Computed properties of Rb2KCu3Bi2 (R-3m)

Rb2KCu3Bi2 was modelled from Rb2KAg3Sb2 (R-3m) by replacing Ag by Cu, then replacing Sb by Bi.

How was it computed?
Structure relaxed by HSE06 in the program VASP. Also run on that structure: r2SCAN+D3(BJ) (GPAW). Relaxed separately: r2SCAN (VASP) and the machine-learned potential MACE-MPA-0.

Computing times, on virtual CPUs of a shared AMD EPYC server
Method | k-points | One run
HSE06 (VASP) | 2×2×2 | not given
r2SCAN (VASP) | 5×5×5 | not given
r2SCAN+D3(BJ) (GPAW) | 5×5×5 | 14 min on 8 CPUs
HSE12 (VASP) | 3×3×3 | not given
MACE-MPA-0 | n/a | under 1 s on 1 CPU
One run is the wall time to compute the 8-atom cell from scratch, at fixed geometry with those k-points, plus any analysis of its bands, orbitals and charges, which differs between methods. Semilocal runs correct the energies, forces and stresses of HSE06 (VASP) for a coarse k-mesh, and a single run's time leaves them out.

A machine-learned potential finds that this structure, once disturbed, distorts and gains at least 8 meV per atom. Spin-orbit coupling is left out of the properties listed below, though the crystal holds Bi. Optical values are for the mean permittivity over polarisations, from direct transitions, broadened by 0.1 eV or more, and lack excitons, local fields and phonons. They have a k-mesh of their own (8×8×8), which can leave them a few per cent off. For HSE06 they come from its own bands, often on a coarser mesh. The onset of absorption is not the band gap. In tests on known crystals, it was typically 23% too low in PBEsol and 8% too low in r2SCAN, but 9% too high with the hybrid HSE06. In tests on transparent crystals, the index at 589 nm was typically 11% too high in PBEsol and 6% too high in r2SCAN, and 3 or 4% off with the hybrid HSE06. The HSE06 k-mesh is coarse, which can put its gap about 0.1 eV off.

Where are the atoms?
The crystal is trigonal, R-3m (No. 166, hexagonal axes), with a = 6.369 Å, c = 22.386 Å. Its sites are K 3a (0, 0, 0); Rb 6c (0, 0, 0.4152); Cu 9d (0, 1/2, 1/2); Bi 6c (0, 0, 0.2497).

What does the calculation predict?
Band gap (eV): HSE06 gives 1.59, r2SCAN gives 1.45, r2SCAN+D3(BJ) gives 1.44
Formation energy (eV/atom): HSE06 gives −0.204, r2SCAN gives −0.149, MACE-MPA-0 gives −0.069
Volume per atom (Å³): HSE06 gives 32.76, r2SCAN gives 31.74, MACE-MPA-0 gives 32.54
Onset of strong absorption (10 per μm), in eV: HSE06 gives 2.36, r2SCAN gives 1.89
Reflectance at 589 nm (%): HSE06 gives 30.7, r2SCAN gives 38.9
Refractive index at 589 nm: HSE06 gives 3.49, r2SCAN gives 4.03

In HSE06 the conduction edge is mainly Cu d and Bi s. All-electron LDA in the program Elk disagrees on the band gap, giving 0.90 eV. Local-orbital PBEsol in the program SIESTA disagrees on the band gap, giving 0.96 eV.

What is known of its stability?
At 0 K, PBEsol in the program VASP finds it unstable, with imaginary vibration at the zone centre (down to 55i cm⁻¹).